Computed properties of Si4SeS5O2 (P1)

Si4SeS5O2 was derived from SiS2 (I-42d) by replacing 25% of the S by O in an ordered pattern, then replacing 16.7% of the S by Se in an ordered pattern.

How was it computed?
Our DFT code relaxed the cell in r2SCAN, with our DFT code's soft PAW datasets, plane waves to 500 eV, Gaussian smearing of 0.02 eV. That geometry also served for G0W0@r2SCAN (VASP).

Computing times, on virtual CPUs of a shared Intel Xeon server
Method | k-points | One run
r2SCAN (our DFT code) | 5×5×5 | 3.3 min on 2 CPUs
r2SCAN+D3(BJ) (our DFT code) | 5×5×5 | 3 min on 1 CPU
HSE06 (VASP) | 3×3×3 | not given
DD-r2SCANH (our DFT code) | 3×3×3 | 5.3 min on 1 CPU
G0W0@r2SCAN (VASP) | 3×3×3 | not given
evGW@r2SCAN (VASP) | 2×2×2 | not given
One run is the wall time to compute the 12-atom cell from scratch, at fixed geometry with those k-points, plus any analysis of its bands, orbitals and charges, which differs between methods. One run of DD-r2SCANH (our DFT code) leaves out the run for its permittivity.

The G0W0@r2SCAN k-mesh misses a band edge, which was reached by a step of 0.13 eV along the r2SCAN bands. The formation energy's elemental references include the S8 molecule.

Where are the atoms?
data_Si4SeS5O2
_symmetry_space_group_name_H-M 'P1'
_symmetry_Int_Tables_number 1
_cell_length_a 5.74
_cell_length_b 5.793
_cell_length_c 9.167
_cell_angle_alpha 85.73
_cell_angle_beta 72.66
_cell_angle_gamma 60.95
loop_
_atom_site_label
_atom_site_fract_x
_atom_site_fract_y
_atom_site_fract_z
Si1 0.7347 0.6322 0.8626
Si2 0.7592 0.1135 0.361
Si3 0.9762 0.007 0.0099
Si4 0.9796 0.5008 0.5127
O1 0.7582 0.5678 0.6861
O2 0.77 0.056 0.1858
Se1 0.3764 0.1547 0.5453
S1 0.3619 0.6785 0.0266
S2 0.0593 0.326 0.9417
S3 0.0878 0.8017 0.4346
S4 0.8071 0.9649 0.8436
S5 0.8296 0.4469 0.3402

What does the calculation predict?
Method | Band gap (eV) | Formation energy (eV/atom) | Volume per atom (Å³) | Mean static permittivity
r2SCAN | 3.49 | −1.215 | 21.12 | 6.5
G0W0@r2SCAN | 5.00 | n/a | n/a | n/a

In r2SCAN the gap is nearly direct in this ordered cell; the valence edge is mainly Se p and S p; the conduction edge is mainly Si p, Si s and S p. evGW@r2SCAN tends to overestimate gaps. The self-consistent evGW@r2SCAN in the program VASP gives a band gap of 5.53 eV.

What is known of its stability?
At 0 K, r2SCAN finds no imaginary vibration at the zone centre.